Crystal record: AlGa3PSb3 (Pm)

AlGa3PSb3 was built from Ga4PSb3 (Amm2; itself made from GaSb by substitution) by replacing 25% of the Ga by Al in an ordered pattern.

Method
Structure relaxed by PBEsol in the program VASP. Relaxed separately: the machine-learned potential PET-OMAD-S.

Computing times, on virtual CPUs of a shared server
Method | k-points | One run
PBEsol (VASP) | 6×4×4 | 2.4 min on 1 CPU
PET-OMAD-S | n/a | under 1 s on 1 CPU
One run is the wall time to compute the 8-atom cell from scratch, at fixed geometry with those k-points, plus any analysis of its bands, orbitals and charges, which differs between methods.

The formation energy's elemental references include orthorhombic P.

Properties
Formation energy (eV/atom): PBEsol gives −0.141, PET-OMAD-S gives −0.154
Volume per atom (Å³): PBEsol gives 26.47, PET-OMAD-S gives 26.35
Bulk modulus (GPa): PBEsol gives 57, PET-OMAD-S gives 54

It has no band gap in PBEsol.

Stability
At 0 K, PBEsol finds no imaginary vibration at the zone centre.

Structure
The crystal is monoclinic, Pm (No. 6), with a = 7.298 Å, b = 4.215 Å, c = 7.298 Å, β = 109.4°. Its sites are P 1a (0.621, 0, 0.374); Al 1a (0.972, 0, 0.488); Ga 1b (0.513, 1/2, 0.489), 1b (0.003, 1/2, 0.001), 1a (0.510, 0, 0.023); Sb 1b (0.126, 1/2, 0.376), 1a (0.128, 0, 0.872), 1b (0.628, 1/2, 0.877). Al has 1 P at 2.42 and 3 Sb at 2.64 to 2.65 Å.